Relaxed structures: As2Se3

Biaxial strain was applied to As2Se3 in the (100) plane. Positive strain is tensile. The atoms and the rest of the lattice relaxed, so that the only stress is the imposed one.

As2Se3 (C2/m), -2% biaxial strain in the (100) plane, relaxed in PBE+D3(BJ):
{"group": "C2/m", "cell": {"a": 13.414, "b": 3.673, "c": 9.095, "beta": 95.21}, "sites": [["As", "4i", 0.1152, 0.5, 0.4499], ["As", "4i", 0.1977, 0, 0.1376], ["Se", "4i", 0.0308, 0, 0.2891], ["Se", "4i", 0.1252, 0.5, 0.9578], ["Se", "4i", 0.2237, 0, 0.6602]]}

As2Se3 (C2/m), -1% biaxial strain in the (100) plane, relaxed in PBE+D3(BJ):
{"group": "C2/m", "cell": {"a": 13.324, "b": 3.71, "c": 9.188, "beta": 95.59}, "sites": [["As", "4i", 0.115, 0.5, 0.4469], ["As", "4i", 0.1989, 0, 0.1382], ["Se", "4i", 0.0303, 0, 0.2883], ["Se", "4i", 0.125, 0.5, 0.9606], ["Se", "4i", 0.2226, 0, 0.6598]]}

As2Se3 (C2/m), +1% biaxial strain in the (100) plane, relaxed in PBE+D3(BJ):
{"group": "C2/m", "cell": {"a": 13.177, "b": 3.785, "c": 9.373, "beta": 96.46}, "sites": [["As", "4i", 0.1148, 0.5, 0.4411], ["As", "4i", 0.201, 0, 0.1388], ["Se", "4i", 0.0298, 0, 0.2864], ["Se", "4i", 0.1248, 0.5, 0.9656], ["Se", "4i", 0.2207, 0, 0.6593]]}

As2Se3 (C2/m), +2% biaxial strain in the (100) plane, relaxed in PBE+D3(BJ):
{"group": "C2/m", "cell": {"a": 13.119, "b": 3.823, "c": 9.466, "beta": 96.93}, "sites": [["As", "4i", 0.115, 0.5, 0.438], ["As", "4i", 0.202, 0, 0.139], ["Se", "4i", 0.0299, 0, 0.2851], ["Se", "4i", 0.1248, 0.5, 0.968], ["Se", "4i", 0.2199, 0, 0.659]]}

As2Se3 (C2/m), +2% biaxial strain in the (100) plane, other dimensions held, relaxed in PBE+D3(BJ):
{"group": "C2/m", "cell": {"a": 13.249, "b": 3.823, "c": 9.466, "beta": 96.12}, "sites": [["As", "4i", 0.1164, 0.5, 0.4394], ["As", "4i", 0.2024, 0, 0.1393], ["Se", "4i", 0.032, 0, 0.2883], ["Se", "4i", 0.1259, 0.5, 0.9697], ["Se", "4i", 0.2203, 0, 0.6603]]}
